Relaxed structures: LiScF4

In LiScF4, one F atom in 16 was replaced by O or Br. All runs used one cell of 24 atoms, in which the atoms and the lattice relaxed.

LiScF4 (I41/a), relaxed in r2SCAN:
{"group": "I4_1/a", "origin": 2, "cell": {"a": 4.971, "c": 10.05}, "sites": [["F", "16f", 0.1761, 0.038, 0.2949], ["Li", "4b", 0, 0.25, 0.625], ["Sc", "4a", 0, 0.25, 0.125]]}

LiScF4 (I41/a), relaxed in PBEsol:
{"group": "I4_1/a", "origin": 2, "cell": {"a": 4.977, "c": 10.017}, "sites": [["F", "16f", 0.1773, 0.0391, 0.2949], ["Li", "4b", 0, 0.25, 0.625], ["Sc", "4a", 0, 0.25, 0.125]]}

LiScF4 (I41/a), relaxed in r2SCAN+D3(BJ):
{"group": "I4_1/a", "origin": 2, "cell": {"a": 4.95, "c": 10.019}, "sites": [["F", "16f", 0.1756, 0.463, 0.2946], ["Li", "4b", 0, 0.25, 0.625], ["Sc", "4a", 0, 0.25, 0.125]]}

LiScF4 (I41/a), relaxed in r2SCANh:
{"group": "I4_1/a", "origin": 2, "cell": {"a": 4.96, "c": 10.026}, "sites": [["F", "16f", 0.1756, 0.038, 0.2947], ["Li", "4b", 0, 0.25, 0.625], ["Sc", "4a", 0, 0.25, 0.125]]}

O substituting for F in LiScF4 (I41/a), 1 in 16, spin-polarized, relaxed in r2SCAN:
24
Lattice="-2.5133 2.5107 5.0111 2.521 -2.5137 5.0162 4.9578 4.9482 0.0023" pbc="T T T"
Li 4.951 4.865 0.08
F 1.424 1.613 1.697
F 3.547 3.381 1.694
Sc 2.502 -0.01 2.513
Sc 2.464 4.965 2.511
F -0.871 1.067 3.311
F 4.132 1.064 3.304
F 0.804 3.922 3.302
F 5.776 3.926 3.292
F 1.653 1.019 4.244
F 3.311 3.915 4.218
Sc 4.958 4.935 5.007
Li 2.486 2.475 5.064
F -1.05 1.581 5.831
F 3.942 1.583 5.825
F 1.034 3.38 5.816
F 6.055 3.351 5.816
F 1.072 0.891 6.749
F 3.927 4.058 6.712
Li 2.508 -0.038 7.472
Li 2.477 4.976 7.471
O 0.833 1.394 9.201
F 4.117 3.501 9.211
Sc 2.492 2.479 10.016

O substituting for F in LiScF4 (I41/a), 1 in 16, spin-polarized, relaxed in PBEsol:
24
Lattice="-2.5094 2.5124 4.983 2.5141 -2.5163 4.9871 4.9733 4.9787 0.0004" pbc="T T T"
F 1.415 1.619 1.671
F 3.544 3.395 1.69
Sc 2.502 0 2.502
Li -0.007 2.479 2.472
Sc 2.479 4.985 2.491
F -0.88 1.054 3.295
F 4.126 1.079 3.283
F 0.828 3.942 3.283
F 5.795 3.963 3.272
F 1.642 1.023 4.224
F 3.33 3.941 4.196
Li 2.49 2.492 5.028
Sc 4.969 4.957 4.979
Li 2.472 7.417 5.025
F -1.035 1.58 5.797
F 3.953 1.604 5.787
F 1.03 3.393 5.784
F 6.065 3.377 5.777
F 1.074 0.9 6.736
F 3.948 4.085 6.674
Li 2.489 5.002 7.437
O 0.851 1.413 9.129
F 4.118 3.514 9.157
Sc 2.489 2.491 9.952

O substituting for F in LiScF4 (I41/a), 1 in 16, spin-polarized, relaxed in r2SCAN+D3(BJ):
24
Lattice="-2.5078 2.5031 4.9974 2.5153 -2.5047 5.0018 4.9314 4.9165 0.0029" pbc="T T T"
Li 4.922 4.833 0.091
F 1.412 1.602 1.69
F 3.534 3.361 1.686
Sc 2.492 -0.013 2.507
Sc 2.448 4.937 2.506
F -0.864 1.07 3.306
F 4.119 1.057 3.296
F 0.791 3.897 3.294
F 5.743 3.893 3.287
F 1.652 1.015 4.231
F 3.288 3.887 4.205
Sc 4.932 4.905 4.993
Li 2.473 2.46 5.06
F -1.055 1.574 5.82
F 3.921 1.568 5.81
F 6.033 3.33 5.804
F 1.028 3.364 5.803
F 1.07 0.888 6.726
F 3.901 4.031 6.69
Li 2.497 -0.04 7.442
Li 2.46 4.949 7.441
O 0.823 1.379 9.173
F 4.099 3.484 9.182
Sc 2.477 2.465 9.985

O substituting for F in LiScF4 (I41/a), 1 in 16, spin-polarized, relaxed in HSE06:
24
Lattice="-2.5102 2.5113 5.0345 2.5196 -2.5141 5.0405 4.9873 4.9831 0.0033" pbc="T T T"
F 1.446 1.623 1.716
F 3.561 3.403 1.709
Sc 2.511 -0.004 2.522
Sc 2.485 4.994 2.521
F -0.883 1.062 3.319
F 4.134 1.074 3.318
F 0.833 3.947 3.318
F 5.82 3.964 3.305
F 3.347 3.946 4.241
F 1.647 1.022 4.266
Sc 4.988 4.97 5.031
Li 2.502 2.49 5.067
Li 2.469 7.415 5.096
F -1.04 1.586 5.849
F 3.962 1.599 5.85
F 1.046 3.394 5.839
F 6.07 3.379 5.837
F 1.072 0.895 6.785
F 3.955 4.089 6.75
Li 2.519 -0.029 7.52
Li 2.499 5.002 7.53
O 0.849 1.414 9.256
F 4.13 3.524 9.261
Sc 2.514 2.497 10.071

O substituting for F in LiScF4 (I41/a), 1 in 16, spin-polarized, relaxed in r2SCANh:
24
Lattice="-2.508 2.5046 5.0037 2.5161 -2.5064 5.0084 4.947 4.9343 0.0031" pbc="T T T"
Li 4.936 4.85 0.086
F 1.427 1.612 1.7
F 3.542 3.371 1.689
Sc 2.496 -0.01 2.507
Sc 2.458 4.953 2.508
F -0.867 1.066 3.307
F 4.125 1.058 3.3
F 0.801 3.914 3.298
F 5.763 3.914 3.289
F 1.653 1.014 4.237
F 3.303 3.905 4.21
Sc 4.948 4.924 5
Li 2.482 2.467 5.055
F -1.05 1.58 5.824
F 3.935 1.578 5.817
F 6.04 3.341 5.81
F 1.032 3.369 5.807
F 1.067 0.887 6.734
F 3.916 4.049 6.7
Li 2.503 -0.035 7.457
Li 2.471 4.962 7.462
O 0.828 1.389 9.193
F 4.11 3.494 9.196
Sc 2.489 2.474 10.002

Br substituting for F in LiScF4 (I41/a), 1 in 16, relaxed in r2SCAN:
24
Lattice="-2.5621 2.3574 5.1143 2.5385 -2.6663 5.2549 5.1539 5.0746 -0.1635" pbc="T T T"
Li 4.883 4.656 0.595
F 3.718 3.511 1.645
F 1.621 1.693 1.76
Li 5.045 2.465 2.635
F 5.96 4.071 3.047
F -0.891 0.876 3.19
F 0.998 3.929 3.293
F 4.204 0.952 3.392
F 1.652 1.052 4.169
F 3.591 3.91 4.276
Sc 0.126 -0.103 4.979
Li 2.662 2.43 5.092
Sc 0.132 4.952 5.07
F 5.949 3.29 5.816
F 1.14 3.323 5.883
F -1.012 1.33 5.952
F 4.066 1.445 5.971
F 1.217 0.787 6.654
F 3.898 3.894 7.047
Sc 0.028 2.38 7.529
Li 2.556 -0.168 7.712
Sc 5.022 2.427 7.709
Br 0.737 0.783 9.503
F 4.26 3.304 9.549

Br substituting for F in LiScF4 (I41/a), 1 in 16, relaxed in PBEsol:
24
Lattice="-2.5608 2.3465 5.103 2.5373 -2.675 5.2531 5.1505 5.0715 -0.1729" pbc="T T T"
Li 4.881 4.664 0.595
F 3.706 3.512 1.64
F 1.611 1.672 1.746
Li 5.03 2.458 2.642
F 5.969 4.069 3.02
F -0.902 0.864 3.181
F 1.003 3.916 3.288
F 4.193 0.93 3.39
F 1.655 1.042 4.158
F 3.618 3.892 4.268
Sc 0.137 -0.105 4.961
Li 2.67 2.424 5.09
Sc 0.132 4.932 5.056
F 5.946 3.303 5.799
F -1.003 1.319 5.926
F 1.139 3.32 5.872
F 4.071 1.424 5.963
F 1.216 0.792 6.642
F 3.878 3.854 7.042
Sc 0.029 2.362 7.511
Li 2.547 -0.184 7.695
Sc 5.009 2.411 7.697
Br 0.739 0.763 9.48
F 4.253 3.279 9.537

Br substituting for F in LiScF4 (I41/a), 1 in 16, relaxed in r2SCAN+D3(BJ):
24
Lattice="-2.5561 2.3544 5.0912 2.525 -2.6499 5.2214 5.1292 5.0495 -0.1605" pbc="T T T"
Li 4.861 4.632 0.606
F 3.698 3.489 1.639
F 1.607 1.691 1.749
Li 5.026 2.451 2.613
F 5.924 4.051 3.029
F -0.88 0.881 3.175
F 0.984 3.912 3.283
F 4.197 0.951 3.38
F 1.647 1.053 4.146
F 3.557 3.895 4.248
Sc 0.118 -0.102 4.957
Sc 0.119 4.942 5.043
Li 2.637 2.426 5.067
F 5.921 3.265 5.783
F -1.014 1.333 5.922
F 4.032 1.449 5.942
F 1.133 3.315 5.859
F 1.214 0.785 6.618
F 3.884 3.901 6.991
Sc 0.021 2.379 7.493
Li 2.541 -0.16 7.669
Sc 4.994 2.422 7.667
Br 0.721 0.782 9.451
F 4.237 3.306 9.493

Br substituting for F in LiScF4 (I41/a), 1 in 16, relaxed in r2SCANh:
24
Lattice="-2.5573 2.3572 5.1006 2.535 -2.6582 5.2379 5.1427 5.0634 -0.1588" pbc="T T T"
Li 4.872 4.642 0.593
F 3.711 3.504 1.641
F 1.619 1.695 1.756
Li 5.041 2.459 2.624
F 5.945 4.062 3.048
F -0.884 0.876 3.186
F 0.992 3.928 3.286
F 4.201 0.95 3.385
F 1.653 1.048 4.158
F 3.577 3.906 4.266
Sc 0.122 -0.101 4.968
Li 2.653 2.427 5.081
Sc 0.129 4.948 5.055
F 5.94 3.282 5.807
F -1.012 1.333 5.941
F 1.135 3.32 5.868
F 4.06 1.449 5.955
F 1.213 0.79 6.634
F 3.896 3.897 7.023
Sc 0.025 2.383 7.51
Li 2.554 -0.16 7.688
Sc 5.016 2.426 7.687
Br 0.736 0.784 9.475
F 4.253 3.303 9.521
